Computed properties of Ca3Zn4As4 (Immm)

The starting structure is that of Li4Ba3As4 (Immm), with Ba replaced by Ca and Li replaced by Zn.

The geometry is from PBEsol (VASP, 450 eV cutoff) under symmetry constraints. Values from the machine-learned potential MACE-MPA-0 follow a separate relaxation.

Computing times, on virtual CPUs of a shared server
Method | k-points | One run
PBEsol (VASP) | 8×8×8 | 3.3 min on 12 CPUs
MACE-MPA-0 | n/a | under 1 s on 1 CPU
One run is the wall time to compute the 11-atom cell from scratch, at fixed geometry with those k-points, plus any analysis of its bands, orbitals and charges, which differs between methods.

A machine-learned potential finds that this structure, once disturbed, distorts and gains at least 67 meV per atom. The density of states is a broadened average over interpolated bands, and can be 20% or more from the value at the Fermi level itself.

The crystal is orthorhombic (Immm). Its primitive cell in extended XYZ format, in Å:
11
Lattice="-3.998 0 0 0 8.2023 0 1.999 -4.1011 -6.6859" pbc="T T T"
Ca 0 4.101 -1.514
Ca -1.999 0 -5.171
Ca 0 0 0
Zn -1.999 6.548 -2.412
Zn 0 -2.447 -4.274
Zn 0 2.447 -4.274
Zn -1.999 1.654 -2.412
As -1.999 2.297 0
As -1.999 4.101 -3.673
As 0 0 -3.013
As -1.999 5.905 0

Formation energy (eV/atom): PBEsol gives −0.612, MACE-MPA-0 gives −0.600
Volume per atom (Å³): PBEsol gives 19.93, MACE-MPA-0 gives 21.20
Density of states within 0.4 eV of E_F (states/eV per atom): PBEsol gives 0.19

It has no band gap in PBEsol.

At 0 K, MACE-MPA-0 finds it unstable, with imaginary vibration at the zone centre (down to 62i cm⁻¹).